Relaxed structures: AlCu

In AlCu, one Cu atom in 16 was replaced by Pd, Ag or Pt. All runs used one cell of 32 atoms, in which the atoms and the lattice relaxed.

Pd substituting for Cu in AlCu (R-3m), 1 in 16, relaxed in PBEsol (VASP):
{"group": "R-3m", "cell": {"a": 11.015, "c": 12.229}, "sites": [["Al", "3b", 0, 0, 0.5], ["Al", "9d", 0, 0.5, 0.5], ["Al", "18g", 0, 0.2498, 0.5], ["Al", "18h", 0.0842, 0.1683, 0.167], ["Cu", "9e", 0, 0.5, 0], ["Cu", "18f", 0, 0.2532, 0], ["Cu", "18h", 0.0828, 0.1656, 0.6668], ["Pd", "3a", 0, 0, 0]]}

Ag substituting for Cu in AlCu (R-3m), 1 in 16, relaxed in PBEsol (VASP):
{"group": "R-3m", "cell": {"a": 11.056, "c": 12.257}, "sites": [["Ag", "3a", 0, 0, 0], ["Al", "3b", 0, 0, 0.5], ["Al", "9d", 0, 0.5, 0.5], ["Al", "18g", 0, 0.2493, 0.5], ["Al", "18h", 0.0853, 0.1706, 0.1705], ["Cu", "9e", 0, 0.5, 0], ["Cu", "18f", 0, 0.2537, 0], ["Cu", "18h", 0.0834, 0.1667, 0.6661]]}

Pt substituting for Cu in AlCu (R-3m), 1 in 16, relaxed in PBEsol (VASP):
{"group": "R-3m", "cell": {"a": 11.022, "c": 12.228}, "sites": [["Al", "3a", 0, 0, 0], ["Al", "9e", 0, 0.5, 0], ["Al", "18f", 0, 0.25, 0], ["Al", "18h", 0.084, 0.1681, 0.6666], ["Cu", "9d", 0, 0.5, 0.5], ["Cu", "18g", 0, 0.2535, 0.5], ["Cu", "18h", 0.0827, 0.1654, 0.1672], ["Pt", "3b", 0, 0, 0.5]]}
